Relaxed structures: TiVMoCo

In TiVMoCo, every Co atom was replaced by Cu, Ru or Pt. Each began in the structure of TiVMoCo, and the atoms and the lattice relaxed within its symmetry.

TiVMoCo (F-43m), relaxed in optB88-vdW (VASP):
{"group": "F-43m", "cell": {"a": 6.016}, "sites": [["Co", "4d", 0.25, 0.25, 0.75], ["Mo", "4c", 0.25, 0.25, 0.25], ["Ti", "4a", 0, 0, 0], ["V", "4b", 0, 0, 0.5]]}

TiVMoCo (F-43m), relaxed in SG4 (VASP):
{"group": "F-43m", "cell": {"a": 5.965}, "sites": [["Co", "4d", 0.25, 0.25, 0.75], ["Mo", "4c", 0.25, 0.25, 0.25], ["Ti", "4a", 0, 0, 0], ["V", "4b", 0, 0, 0.5]]}

TiVMoCo (F-43m), relaxed in SCAN (GPAW):
{"group": "F-43m", "cell": {"a": 5.992}, "sites": [["Co", "4d", 0.25, 0.25, 0.75], ["Mo", "4c", 0.25, 0.25, 0.25], ["Ti", "4a", 0, 0, 0], ["V", "4b", 0, 0, 0.5]]}

TiVMoCo (F-43m), relaxed in LDA (SIESTA):
{"group": "F-43m", "cell": {"a": 5.911}, "sites": [["Co", "4d", 0.25, 0.25, 0.75], ["Mo", "4c", 0.25, 0.25, 0.25], ["Ti", "4a", 0, 0, 0], ["V", "4b", 0, 0, 0.5]]}

TiVMoCu (F-43m), relaxed in PBEsol (our DFT code):
{"group": "F-43m", "cell": {"a": 6.053}, "sites": [["Cu", "4d", 0.25, 0.25, 0.75], ["Mo", "4c", 0.25, 0.25, 0.25], ["Ti", "4a", 0, 0, 0], ["V", "4b", 0, 0, 0.5]]}

TiVMoCu (F-43m), relaxed in optB88-vdW (VASP):
{"group": "F-43m", "cell": {"a": 6.12}, "sites": [["Cu", "4d", 0.25, 0.25, 0.75], ["Mo", "4c", 0.25, 0.25, 0.25], ["Ti", "4a", 0, 0, 0], ["V", "4b", 0, 0, 0.5]]}

TiVMoCu (F-43m), relaxed in SG4 (VASP):
{"group": "F-43m", "cell": {"a": 6.063}, "sites": [["Cu", "4d", 0.25, 0.25, 0.75], ["Mo", "4c", 0.25, 0.25, 0.25], ["Ti", "4a", 0, 0, 0], ["V", "4b", 0, 0, 0.5]]}

TiVMoCu (F-43m), relaxed in SCAN (GPAW):
{"group": "F-43m", "cell": {"a": 6.085}, "sites": [["Cu", "4d", 0.25, 0.25, 0.75], ["Mo", "4c", 0.25, 0.25, 0.25], ["Ti", "4a", 0, 0, 0], ["V", "4b", 0, 0, 0.5]]}

TiVMoCu (F-43m), relaxed in LDA (SIESTA):
{"group": "F-43m", "cell": {"a": 5.998}, "sites": [["Cu", "4d", 0.25, 0.25, 0.75], ["Mo", "4c", 0.25, 0.25, 0.25], ["Ti", "4a", 0, 0, 0], ["V", "4b", 0, 0, 0.5]]}

TiVMoRu (F-43m), relaxed in PBEsol (our DFT code):
{"group": "F-43m", "cell": {"a": 6.077}, "sites": [["Mo", "4c", 0.25, 0.25, 0.25], ["Ru", "4d", 0.25, 0.25, 0.75], ["Ti", "4a", 0, 0, 0], ["V", "4b", 0, 0, 0.5]]}

TiVMoRu (F-43m), relaxed in optB88-vdW (VASP):
{"group": "F-43m", "cell": {"a": 6.138}, "sites": [["Mo", "4c", 0.25, 0.25, 0.25], ["Ru", "4d", 0.25, 0.25, 0.75], ["Ti", "4a", 0, 0, 0], ["V", "4b", 0, 0, 0.5]]}

TiVMoRu (F-43m), relaxed in SG4 (VASP):
{"group": "F-43m", "cell": {"a": 6.083}, "sites": [["Mo", "4c", 0.25, 0.25, 0.25], ["Ru", "4d", 0.25, 0.25, 0.75], ["Ti", "4a", 0, 0, 0], ["V", "4b", 0, 0, 0.5]]}

TiVMoRu (F-43m), relaxed in SCAN (GPAW):
{"group": "F-43m", "cell": {"a": 6.111}, "sites": [["Mo", "4c", 0.25, 0.25, 0.25], ["Ru", "4d", 0.25, 0.25, 0.75], ["Ti", "4a", 0, 0, 0], ["V", "4b", 0, 0, 0.5]]}

TiVMoRu (F-43m), relaxed in LDA (SIESTA):
{"group": "F-43m", "cell": {"a": 6.041}, "sites": [["Mo", "4c", 0.25, 0.25, 0.25], ["Ru", "4d", 0.25, 0.25, 0.75], ["Ti", "4a", 0, 0, 0], ["V", "4b", 0, 0, 0.5]]}

TiVMoPt (F-43m), relaxed in optB88-vdW (VASP):
{"group": "F-43m", "cell": {"a": 6.204}, "sites": [["Mo", "4c", 0.25, 0.25, 0.25], ["Pt", "4d", 0.25, 0.25, 0.75], ["Ti", "4a", 0, 0, 0], ["V", "4b", 0, 0, 0.5]]}

TiVMoPt (F-43m), relaxed in SG4 (VASP):
{"group": "F-43m", "cell": {"a": 6.141}, "sites": [["Mo", "4c", 0.25, 0.25, 0.25], ["Pt", "4d", 0.25, 0.25, 0.75], ["Ti", "4a", 0, 0, 0], ["V", "4b", 0, 0, 0.5]]}

TiVMoPt (F-43m), relaxed in SCAN (GPAW):
{"group": "F-43m", "cell": {"a": 6.149}, "sites": [["Mo", "4c", 0.25, 0.25, 0.25], ["Pt", "4d", 0.25, 0.25, 0.75], ["Ti", "4a", 0, 0, 0], ["V", "4b", 0, 0, 0.5]]}

TiVMoPt (F-43m), relaxed in LDA (SIESTA):
{"group": "F-43m", "cell": {"a": 6.102}, "sites": [["Mo", "4c", 0.25, 0.25, 0.25], ["Pt", "4d", 0.25, 0.25, 0.75], ["Ti", "4a", 0, 0, 0], ["V", "4b", 0, 0, 0.5]]}

TiVMoRu (F-43m), held on the lattice of TiVMoCo, relaxed in r2SCAN (our DFT code):
{"group": "F-43m", "cell": {"a": 5.997}, "sites": [["Mo", "4c", 0.25, 0.25, 0.25], ["Ru", "4d", 0.25, 0.25, 0.75], ["Ti", "4a", 0, 0, 0], ["V", "4b", 0, 0, 0.5]]}

TiVMoRu (F-43m), held on the lattice of TiVMoCo, relaxed in PBEsol (our DFT code):
{"group": "F-43m", "cell": {"a": 5.957}, "sites": [["Mo", "4c", 0.25, 0.25, 0.25], ["Ru", "4d", 0.25, 0.25, 0.75], ["Ti", "4a", 0, 0, 0], ["V", "4b", 0, 0, 0.5]]}

TiVMoRu (F-43m), held on the lattice of TiVMoCo, relaxed in optB88-vdW (VASP):
{"group": "F-43m", "cell": {"a": 6.016}, "sites": [["Mo", "4c", 0.25, 0.25, 0.25], ["Ru", "4d", 0.25, 0.25, 0.75], ["Ti", "4a", 0, 0, 0], ["V", "4b", 0, 0, 0.5]]}

TiVMoRu (F-43m), held on the lattice of TiVMoCo, relaxed in SG4 (VASP):
{"group": "F-43m", "cell": {"a": 5.965}, "sites": [["Mo", "4c", 0.25, 0.25, 0.25], ["Ru", "4d", 0.25, 0.25, 0.75], ["Ti", "4a", 0, 0, 0], ["V", "4b", 0, 0, 0.5]]}

TiVMoRu (F-43m), held on the lattice of TiVMoCo, relaxed in SCAN (GPAW):
{"group": "F-43m", "cell": {"a": 5.992}, "sites": [["Mo", "4c", 0.25, 0.25, 0.25], ["Ru", "4d", 0.25, 0.25, 0.75], ["Ti", "4a", 0, 0, 0], ["V", "4b", 0, 0, 0.5]]}

TiVMoRu (F-43m), held on the lattice of TiVMoCo, relaxed in LDA (SIESTA):
{"group": "F-43m", "cell": {"a": 5.911}, "sites": [["Mo", "4c", 0.25, 0.25, 0.25], ["Ru", "4d", 0.25, 0.25, 0.75], ["Ti", "4a", 0, 0, 0], ["V", "4b", 0, 0, 0.5]]}
